Relaxed structures: TiTaNbCo

Superlattices of TiTaNbCo and TiTaWCo were built with (001) interfaces. Each has n planes of Nb and then n of W, and n was varied. Each stands free: its atoms and lattice relaxed, so the two kinds of layer share one in-plane lattice. The two pure crystals are given unstrained, in the same structure.

TiTaNbCo (F-43m), relaxed in r2SCAN+rVV10:
{"group": "F-43m", "cell": {"a": 6.234}, "sites": [["Co", "4d", 0.25, 0.25, 0.75], ["Nb", "4c", 0.25, 0.25, 0.25], ["Ta", "4b", 0, 0, 0.5], ["Ti", "4a", 0, 0, 0]]}

TiTaNbCo (F-43m), relaxed in HSE06:
{"group": "F-43m", "cell": {"a": 6.242}, "sites": [["Co", "4d", 0.25, 0.25, 0.75], ["Nb", "4c", 0.25, 0.25, 0.25], ["Ta", "4b", 0, 0, 0.5], ["Ti", "4a", 0, 0, 0]]}

Ti2Ta2NbWCo2 (P-4m2), 1 + 1 superlattice, relaxed in PBEsol:
{"group": "P-4m2", "cell": {"a": 4.376, "c": 6.185}, "sites": [["Co", "1b", 0.5, 0.5, 0], ["Co", "1d", 0, 0, 0.5], ["Nb", "1c", 0.5, 0.5, 0.5], ["Ta", "2g", 0, 0.5, 0.7513], ["Ti", "2g", 0, 0.5, 0.2487], ["W", "1a", 0, 0, 0]]}

Ti2Ta2NbWCo2 (P-4m2), 1 + 1 superlattice, relaxed in r2SCAN+rVV10:
{"group": "P-4m2", "cell": {"a": 4.391, "c": 6.21}, "sites": [["Co", "1b", 0.5, 0.5, 0], ["Co", "1d", 0, 0, 0.5], ["Nb", "1c", 0.5, 0.5, 0.5], ["Ta", "2g", 0, 0.5, 0.7515], ["Ti", "2g", 0, 0.5, 0.2489], ["W", "1a", 0, 0, 0]]}

Ti2Ta2NbWCo2 (P-4m2), 1 + 1 superlattice, relaxed in HSE06:
{"group": "P-4m2", "cell": {"a": 4.397, "c": 6.226}, "sites": [["Co", "1b", 0.5, 0.5, 0], ["Co", "1d", 0, 0, 0.5], ["Nb", "1c", 0.5, 0.5, 0.5], ["Ta", "2g", 0, 0.5, 0.7502], ["Ti", "2g", 0, 0.5, 0.2492], ["W", "1a", 0, 0, 0]]}

Ti2Ta2NbWCo2 (P-4m2), 2 + 2 superlattice, relaxed in r2SCAN:
{"group": "P-4m2", "cell": {"a": 4.403, "c": 12.461}, "sites": [["Co", "2g", 0, 0.5, 0.3739], ["Co", "2g", 0, 0.5, 0.8764], ["Nb", "2g", 0, 0.5, 0.6257], ["Ta", "1a", 0, 0, 0], ["Ta", "1d", 0, 0, 0.5], ["Ta", "2f", 0.5, 0.5, 0.2488], ["Ti", "1b", 0.5, 0.5, 0], ["Ti", "1c", 0.5, 0.5, 0.5], ["Ti", "2e", 0, 0, 0.2488], ["W", "2g", 0, 0.5, 0.1243]]}

Ti2Ta2NbWCo2 (P-4m2), 2 + 2 superlattice, relaxed in PBEsol:
{"group": "P-4m2", "cell": {"a": 4.374, "c": 12.375}, "sites": [["Co", "2g", 0, 0.5, 0.3743], ["Co", "2g", 0, 0.5, 0.8761], ["Nb", "2g", 0, 0.5, 0.6256], ["Ta", "1a", 0, 0, 0], ["Ta", "1d", 0, 0, 0.5], ["Ta", "2f", 0.5, 0.5, 0.2488], ["Ti", "1b", 0.5, 0.5, 0], ["Ti", "1c", 0.5, 0.5, 0.5], ["Ti", "2e", 0, 0, 0.2487], ["W", "2g", 0, 0.5, 0.1244]]}

Ti2Ta2NbWCo2 (P-4m2), 2 + 2 superlattice, relaxed in r2SCAN+rVV10:
{"group": "P-4m2", "cell": {"a": 4.39, "c": 12.425}, "sites": [["Co", "2g", 0, 0.5, 0.3739], ["Co", "2g", 0, 0.5, 0.8764], ["Nb", "2g", 0, 0.5, 0.6257], ["Ta", "1a", 0, 0, 0], ["Ta", "1d", 0, 0, 0.5], ["Ta", "2f", 0.5, 0.5, 0.2488], ["Ti", "1b", 0.5, 0.5, 0], ["Ti", "1c", 0.5, 0.5, 0.5], ["Ti", "2e", 0, 0, 0.2488], ["W", "2g", 0, 0.5, 0.1243]]}

Ti2Ta2NbWCo2 (P-4m2), 2 + 2 superlattice, relaxed in HSE06:
{"group": "P-4m2", "cell": {"a": 4.398, "c": 12.448}, "sites": [["Co", "2g", 0, 0.5, 0.3731], ["Co", "2g", 0, 0.5, 0.8768], ["Nb", "2g", 0, 0.5, 0.6257], ["Ta", "1a", 0, 0, 0], ["Ta", "1d", 0, 0, 0.5], ["Ta", "2f", 0.5, 0.5, 0.2496], ["Ti", "1b", 0.5, 0.5, 0], ["Ti", "1c", 0.5, 0.5, 0.5], ["Ti", "2e", 0, 0, 0.2493], ["W", "2g", 0, 0.5, 0.1242]]}

TiTaWCo (F-43m), relaxed in r2SCAN+rVV10:
{"group": "F-43m", "cell": {"a": 6.189}, "sites": [["Co", "4d", 0.25, 0.25, 0.75], ["Ta", "4b", 0, 0, 0.5], ["Ti", "4a", 0, 0, 0], ["W", "4c", 0.25, 0.25, 0.25]]}
